Relaxed structures: MgSc2ZrO

In MgSc2ZrO, one O atom in 6 was replaced by F or Se. All runs used one cell of 30 atoms, in which the atoms and the lattice relaxed.

MgSc2ZrO (P2/m), relaxed in r2SCAN (our DFT code):
{"group": "P2/m", "cell": {"a": 4.436, "b": 4.43, "c": 4.566, "beta": 90.02}, "sites": [["Mg", "1a", 0, 0, 0], ["O", "1h", 0.5, 0.5, 0.5], ["Sc", "1f", 0, 0.5, 0.5], ["Sc", "1g", 0.5, 0, 0.5], ["Zr", "1e", 0.5, 0.5, 0]]}

MgSc2ZrO (P2/m), relaxed in PBEsol (our DFT code):
{"group": "P2/m", "cell": {"a": 4.407, "b": 4.404, "c": 4.501, "beta": 90.01}, "sites": [["Mg", "1a", 0, 0, 0], ["O", "1h", 0.5, 0.5, 0.5], ["Sc", "1f", 0, 0.5, 0.5], ["Sc", "1g", 0.5, 0, 0.5], ["Zr", "1e", 0.5, 0.5, 0]]}

MgSc2ZrO (P2/m), relaxed in BEEF-vdW (VASP):
{"group": "P2/m", "cell": {"a": 4.461, "b": 4.457, "c": 4.58, "beta": 90.02}, "sites": [["Mg", "1a", 0, 0, 0], ["O", "1h", 0.5, 0.5, 0.5], ["Sc", "1f", 0, 0.5, 0.5], ["Sc", "1g", 0.5, 0, 0.5], ["Zr", "1e", 0.5, 0.5, 0]]}

MgSc2ZrO (P2/m), relaxed in r2SCAN+SOC (our DFT code):
{"group": "P2/m", "cell": {"a": 4.435, "b": 4.431, "c": 4.567, "beta": 90.02}, "sites": [["Mg", "1a", 0, 0, 0], ["O", "1h", 0.5, 0.5, 0.5], ["Sc", "1f", 0, 0.5, 0.5], ["Sc", "1g", 0.5, 0, 0.5], ["Zr", "1e", 0.5, 0.5, 0]]}

MgSc2ZrO (P2/m), relaxed in HSE06 (our DFT code):
{"group": "P2/m", "cell": {"a": 4.429, "b": 4.42, "c": 4.561, "beta": 90.03}, "sites": [["Mg", "1a", 0, 0, 0], ["O", "1h", 0.5, 0.5, 0.5], ["Sc", "1f", 0, 0.5, 0.5], ["Sc", "1g", 0.5, 0, 0.5], ["Zr", "1e", 0.5, 0.5, 0]]}

F substituting for O in MgSc2ZrO (P2/m), 1 in 6, relaxed in r2SCAN (our DFT code):
{"group": "C2/m", "cell": {"a": 12.786, "b": 8.869, "c": 10.226, "beta": 110.26}, "sites": [["F", "2d", 0, 0.5, 0.5], ["Mg", "4f", 0.25, 0.25, 0.5], ["Mg", "8j", 0.0828, 0.2513, 0.8324], ["O", "2c", 0, 0, 0.5], ["O", "4i", 0.1639, 0, 0.165], ["O", "4i", 0.1689, 0.5, 0.1626], ["Sc", "2a", 0, 0, 0], ["Sc", "2b", 0, 0.5, 0], ["Sc", "4h", 0, 0.2436, 0.5], ["Sc", "4i", 0.1666, 0, 0.6673], ["Sc", "4i", 0.1716, 0.5, 0.6721], ["Sc", "8j", 0.1665, 0.2504, 0.1658], ["Zr", "4i", 0.0832, 0, 0.3334], ["Zr", "4i", 0.0866, 0.5, 0.3278], ["Zr", "4i", 0.2488, 0, 0.0011]]}

F substituting for O in MgSc2ZrO (P2/m), 1 in 6, relaxed in PBEsol (our DFT code):
{"group": "C2/m", "cell": {"a": 12.647, "b": 8.82, "c": 10.081, "beta": 109.77}, "sites": [["F", "2d", 0, 0.5, 0.5], ["Mg", "4f", 0.25, 0.25, 0.5], ["Mg", "8j", 0.0829, 0.2512, 0.8325], ["O", "2c", 0, 0, 0.5], ["O", "4i", 0.1642, 0, 0.1651], ["O", "4i", 0.1685, 0.5, 0.1633], ["Sc", "2a", 0, 0, 0], ["Sc", "2b", 0, 0.5, 0], ["Sc", "4h", 0, 0.2436, 0.5], ["Sc", "4i", 0.1665, 0, 0.6672], ["Sc", "4i", 0.1716, 0.5, 0.6719], ["Sc", "8j", 0.1665, 0.2502, 0.1658], ["Zr", "4i", 0.083, 0, 0.3333], ["Zr", "4i", 0.0865, 0.5, 0.3275], ["Zr", "4i", 0.2489, 0, 0.0008]]}

F substituting for O in MgSc2ZrO (P2/m), 1 in 6, relaxed in BEEF-vdW (VASP):
{"group": "C2/m", "cell": {"a": 12.843, "b": 8.93, "c": 10.257, "beta": 110.04}, "sites": [["F", "2d", 0, 0.5, 0.5], ["Mg", "4f", 0.25, 0.25, 0.5], ["Mg", "8j", 0.083, 0.2513, 0.8325], ["O", "2c", 0, 0, 0.5], ["O", "4i", 0.1637, 0, 0.1648], ["O", "4i", 0.1688, 0.5, 0.1627], ["Sc", "2a", 0, 0, 0], ["Sc", "2b", 0, 0.5, 0], ["Sc", "4h", 0, 0.2432, 0.5], ["Sc", "4i", 0.1666, 0, 0.6673], ["Sc", "4i", 0.172, 0.5, 0.6724], ["Sc", "8j", 0.1664, 0.2503, 0.1658], ["Zr", "4i", 0.083, 0, 0.3333], ["Zr", "4i", 0.0867, 0.5, 0.3273], ["Zr", "4i", 0.2487, 0, 0.001]]}

F substituting for O in MgSc2ZrO (P2/m), 1 in 6, relaxed in r2SCAN+SOC (our DFT code):
{"group": "C2/m", "cell": {"a": 12.787, "b": 8.87, "c": 10.225, "beta": 110.27}, "sites": [["F", "2d", 0, 0.5, 0.5], ["Mg", "4f", 0.25, 0.25, 0.5], ["Mg", "8j", 0.0828, 0.2513, 0.8324], ["O", "2c", 0, 0, 0.5], ["O", "4i", 0.164, 0, 0.165], ["O", "4i", 0.1689, 0.5, 0.1626], ["Sc", "2a", 0, 0, 0], ["Sc", "2b", 0, 0.5, 0], ["Sc", "4h", 0, 0.2436, 0.5], ["Sc", "4i", 0.1666, 0, 0.6673], ["Sc", "4i", 0.1716, 0.5, 0.6721], ["Sc", "8j", 0.1664, 0.2504, 0.1658], ["Zr", "4i", 0.0832, 0, 0.3334], ["Zr", "4i", 0.0866, 0.5, 0.3278], ["Zr", "4i", 0.2488, 0, 0.0011]]}

F substituting for O in MgSc2ZrO (P2/m), 1 in 6, relaxed in HSE06 (our DFT code):
{"group": "C2/m", "cell": {"a": 12.783, "b": 8.842, "c": 10.234, "beta": 110.39}, "sites": [["F", "2d", 0, 0.5, 0.5], ["Mg", "4f", 0.25, 0.25, 0.5], ["Mg", "8j", 0.0829, 0.2513, 0.8325], ["O", "2c", 0, 0, 0.5], ["O", "4i", 0.1631, 0, 0.1646], ["O", "4i", 0.1696, 0.5, 0.1615], ["Sc", "2a", 0, 0, 0], ["Sc", "2b", 0, 0.5, 0], ["Sc", "4h", 0, 0.2428, 0.5], ["Sc", "4i", 0.1669, 0, 0.6668], ["Sc", "4i", 0.1723, 0.5, 0.6732], ["Sc", "8j", 0.1663, 0.2506, 0.1659], ["Zr", "4i", 0.0832, 0, 0.3338], ["Zr", "4i", 0.0869, 0.5, 0.3272], ["Zr", "4i", 0.2485, 0, 0.0019]]}

Se substituting for O in MgSc2ZrO (P2/m), 1 in 6, relaxed in r2SCAN (our DFT code):
{"group": "C2/m", "cell": {"a": 12.964, "b": 9.082, "c": 10.349, "beta": 109.99}, "sites": [["Mg", "4f", 0.25, 0.25, 0.5], ["Mg", "8j", 0.0832, 0.2534, 0.832], ["O", "2c", 0, 0, 0.5], ["O", "4i", 0.1573, 0, 0.1588], ["O", "4i", 0.1713, 0.5, 0.1586], ["Sc", "2a", 0, 0, 0], ["Sc", "2b", 0, 0.5, 0], ["Sc", "4h", 0, 0.227, 0.5], ["Sc", "4i", 0.1667, 0, 0.6704], ["Sc", "4i", 0.1854, 0.5, 0.6859], ["Sc", "8j", 0.1647, 0.2507, 0.1609], ["Se", "2d", 0, 0.5, 0.5], ["Zr", "4i", 0.0807, 0, 0.3298], ["Zr", "4i", 0.0913, 0.5, 0.3179], ["Zr", "4i", 0.246, 0, 0.9991]]}

Se substituting for O in MgSc2ZrO (P2/m), 1 in 6, relaxed in PBEsol (our DFT code):
{"group": "C2/m", "cell": {"a": 12.834, "b": 9.021, "c": 10.219, "beta": 109.6}, "sites": [["Mg", "4f", 0.25, 0.25, 0.5], ["Mg", "8j", 0.083, 0.2536, 0.8316], ["O", "2c", 0, 0, 0.5], ["O", "4i", 0.1575, 0, 0.1597], ["O", "4i", 0.1715, 0.5, 0.1574], ["Sc", "2a", 0, 0, 0], ["Sc", "2b", 0, 0.5, 0], ["Sc", "4h", 0, 0.2274, 0.5], ["Sc", "4i", 0.1666, 0, 0.6704], ["Sc", "4i", 0.1852, 0.5, 0.6851], ["Sc", "8j", 0.1649, 0.2508, 0.1608], ["Se", "2d", 0, 0.5, 0.5], ["Zr", "4i", 0.0803, 0, 0.3295], ["Zr", "4i", 0.0919, 0.5, 0.317], ["Zr", "4i", 0.2453, 0, 0.9993]]}

Se substituting for O in MgSc2ZrO (P2/m), 1 in 6, relaxed in BEEF-vdW (VASP):
{"group": "C2/m", "cell": {"a": 13.018, "b": 9.134, "c": 10.382, "beta": 109.83}, "sites": [["Mg", "4f", 0.25, 0.25, 0.5], ["Mg", "8j", 0.0832, 0.2535, 0.8319], ["O", "2c", 0, 0, 0.5], ["O", "4i", 0.1572, 0, 0.1592], ["O", "4i", 0.1715, 0.5, 0.1578], ["Sc", "2a", 0, 0, 0], ["Sc", "2b", 0, 0.5, 0], ["Sc", "4h", 0, 0.2273, 0.5], ["Sc", "4i", 0.1667, 0, 0.6702], ["Sc", "4i", 0.1852, 0.5, 0.6855], ["Sc", "8j", 0.1649, 0.2507, 0.1611], ["Se", "2d", 0, 0.5, 0.5], ["Zr", "4i", 0.0806, 0, 0.3298], ["Zr", "4i", 0.0915, 0.5, 0.3173], ["Zr", "4i", 0.2456, 0, 0.9993]]}

Se substituting for O in MgSc2ZrO (P2/m), 1 in 6, relaxed in r2SCAN+SOC (our DFT code):
{"group": "C2/m", "cell": {"a": 12.964, "b": 9.082, "c": 10.349, "beta": 109.99}, "sites": [["Mg", "4f", 0.25, 0.25, 0.5], ["Mg", "8j", 0.0832, 0.2534, 0.8319], ["O", "2c", 0, 0, 0.5], ["O", "4i", 0.1574, 0, 0.1588], ["O", "4i", 0.1712, 0.5, 0.1585], ["Sc", "2a", 0, 0, 0], ["Sc", "2b", 0, 0.5, 0], ["Sc", "4h", 0, 0.227, 0.5], ["Sc", "4i", 0.1667, 0, 0.6705], ["Sc", "4i", 0.1854, 0.5, 0.6859], ["Sc", "8j", 0.1647, 0.2507, 0.1609], ["Se", "2d", 0, 0.5, 0.5], ["Zr", "4i", 0.0807, 0, 0.3298], ["Zr", "4i", 0.0913, 0.5, 0.3179], ["Zr", "4i", 0.246, 0, 0.9991]]}

Se substituting for O in MgSc2ZrO (P2/m), 1 in 6, relaxed in HSE06 (our DFT code):
{"group": "C2/m", "cell": {"a": 12.941, "b": 9.063, "c": 10.342, "beta": 110.16}, "sites": [["Mg", "4f", 0.25, 0.25, 0.5], ["Mg", "8j", 0.0832, 0.2535, 0.832], ["O", "2c", 0, 0, 0.5], ["O", "4i", 0.1567, 0, 0.1588], ["O", "4i", 0.1716, 0.5, 0.1596], ["Sc", "2a", 0, 0, 0], ["Sc", "2b", 0, 0.5, 0], ["Sc", "4h", 0, 0.2266, 0.5], ["Sc", "4i", 0.1669, 0, 0.6702], ["Sc", "4i", 0.1855, 0.5, 0.6869], ["Sc", "8j", 0.1646, 0.2508, 0.1607], ["Se", "2d", 0, 0.5, 0.5], ["Zr", "4i", 0.0809, 0, 0.3306], ["Zr", "4i", 0.091, 0.5, 0.3188], ["Zr", "4i", 0.2461, 0, 0.9995]]}
